Relaxed structures: AuBe

Films of AuBe with (001) faces were cut to different thicknesses. Each has the bulk's composition, and bare surfaces. The in-plane lattice was held at the bulk's, and all atoms relaxed.

AuBe (P213), relaxed in r2SCAN+D3(BJ)-ATM (our DFT code):
{"group": "P2_13", "cell": {"a": 4.673}, "sites": [["Au", "4a", 0.096, 0.904, 0.404], ["Be", "4a", 0.0959, 0.4041, 0.5959]]}

The (001) surface of AuBe (P213), 4.7 Å film, relaxed in PBEsol (VASP):
8
Lattice="4.6575 0 0 0 4.6575 0 0 0 16.23" pbc="T T F"
Au 3.257 0.819 6.751
Au 0.927 3.838 6.751
Be 0.882 1.555 7.181
Be 3.209 3.102 7.181
Be 3.778 0.774 9.049
Be 1.447 3.884 9.049
Au 1.402 1.509 9.479
Au 3.729 3.148 9.479

The (001) surface of AuBe (P213), 4.7 Å film, relaxed in r2SCAN+D3(BJ)-ATM (our DFT code):
8
Lattice="4.673 0 0 0 4.673 0 0 0 16.23" pbc="T T F"
Au 3.295 0.827 6.744
Au 0.957 3.846 6.744
Be 0.899 1.562 7.169
Be 3.234 3.11 7.169
Be 3.775 0.774 9.061
Be 1.438 3.899 9.061
Au 1.379 1.509 9.486
Au 3.715 3.164 9.486

The (001) surface of AuBe (P213), 7.0 Å film, relaxed in PBEsol (VASP):
12
Lattice="4.6575 0 0 0 4.6575 0 0 0 18.5599" pbc="T T F"
Au 0.743 3.887 6.639
Be 2.916 3.032 6.757
Au 3.11 0.747 7.266
Be 0.766 1.585 7.279
Au 3.881 3.051 8.948
Be 1.659 3.995 8.879
Au 1.553 1.606 9.612
Be 3.988 0.663 9.681
Be 3.095 3.073 11.281
Au 0.782 3.91 11.294
Be 0.588 1.625 11.803
Au 3.072 0.771 11.921

The (001) surface of AuBe (P213), 7.0 Å film, relaxed in r2SCAN+D3(BJ)-ATM (our DFT code):
12
Lattice="4.673 0 0 0 4.673 0 0 0 18.5599" pbc="T T F"
Au 0.753 3.881 6.621
Be 2.919 3.026 6.758
Au 3.139 0.75 7.241
Be 0.772 1.582 7.252
Be 1.661 4.012 8.866
Au 3.876 3.073 8.965
Au 1.539 1.6 9.595
Be 3.997 0.661 9.694
Be 3.108 3.091 11.308
Au 0.802 3.923 11.319
Be 0.583 1.647 11.802
Au 3.09 0.792 11.939

The (001) surface of AuBe (P213), 9.3 Å film, relaxed in PBEsol (VASP):
16
Lattice="4.6575 0 0 0 4.6575 0 0 0 20.8898" pbc="T T F"
Au 0.729 3.899 6.628
Be 2.876 3.028 6.77
Au 3.083 0.748 7.297
Be 0.762 1.588 7.332
Au 3.898 3.055 8.917
Be 1.651 3.995 8.874
Be 3.95 0.702 9.661
Au 1.569 1.615 9.69
Be 3.037 3.031 11.229
Au 0.76 3.943 11.2
Au 3.088 0.727 11.973
Be 0.678 1.666 12.016
Au 3.903 3.077 13.592
Be 1.567 3.917 13.557
Be 4.11 0.7 14.12
Au 1.6 1.57 14.262

The (001) surface of AuBe (P213), 9.3 Å film, relaxed in r2SCAN+D3(BJ)-ATM (our DFT code):
16
Lattice="4.673 0 0 0 4.673 0 0 0 20.8898" pbc="T T F"
Au 0.74 3.901 6.61
Be 2.876 3.028 6.767
Au 3.105 0.754 7.274
Be 0.768 1.588 7.315
Au 3.903 3.077 8.919
Be 1.661 4.018 8.869
Be 3.966 0.708 9.654
Au 1.565 1.617 9.679
Be 3.044 3.044 11.236
Au 0.772 3.954 11.21
Au 3.107 0.741 11.971
Be 0.676 1.681 12.021
Au 3.905 3.09 13.616
Be 1.569 3.925 13.575
Be 4.134 0.692 14.123
Au 1.597 1.565 14.28

The (001) surface of AuBe (P213), 11.6 Å film, relaxed in PBEsol (VASP):
20
Lattice="4.6575 0 0 0 4.6575 0 0 0 23.2198" pbc="T T F"
Au 0.738 3.883 6.638
Be 2.873 3.009 6.781
Au 3.092 0.728 7.306
Be 0.772 1.557 7.354
Au 3.92 3.031 8.906
Be 1.676 3.981 8.896
Be 3.948 0.687 9.69
Au 1.588 1.601 9.704
Be 3.04 3.036 11.195
Au 0.745 3.93 11.195
Au 3.074 0.727 12.025
Be 0.711 1.621 12.025
Au 3.916 3.056 13.516
Be 1.619 3.971 13.53
Be 4.005 0.677 14.324
Au 1.591 1.627 14.313
Be 3.101 3.1 15.866
Au 0.763 3.93 15.914
Be 0.544 1.649 16.439
Au 3.067 0.774 16.581

The (001) surface of AuBe (P213), 11.6 Å film, relaxed in r2SCAN+D3(BJ)-ATM (our DFT code):
20
Lattice="4.673 0 0 0 4.673 0 0 0 23.2198" pbc="T T F"
Au 0.749 3.881 6.616
Be 2.874 3.006 6.772
Au 3.114 0.73 7.277
Be 0.775 1.551 7.333
Au 3.925 3.049 8.903
Be 1.688 4.001 8.89
Be 3.96 0.688 9.681
Au 1.582 1.601 9.69
Be 3.046 3.046 11.193
Au 0.753 3.937 11.2
Au 3.09 0.736 12.02
Be 0.709 1.627 12.027
Au 3.919 3.072 13.53
Be 1.624 3.985 13.538
Be 4.024 0.672 14.33
Au 1.588 1.624 14.317
Be 3.112 3.122 15.886
Au 0.777 3.943 15.943
Be 0.538 1.667 16.448
Au 3.086 0.792 16.603
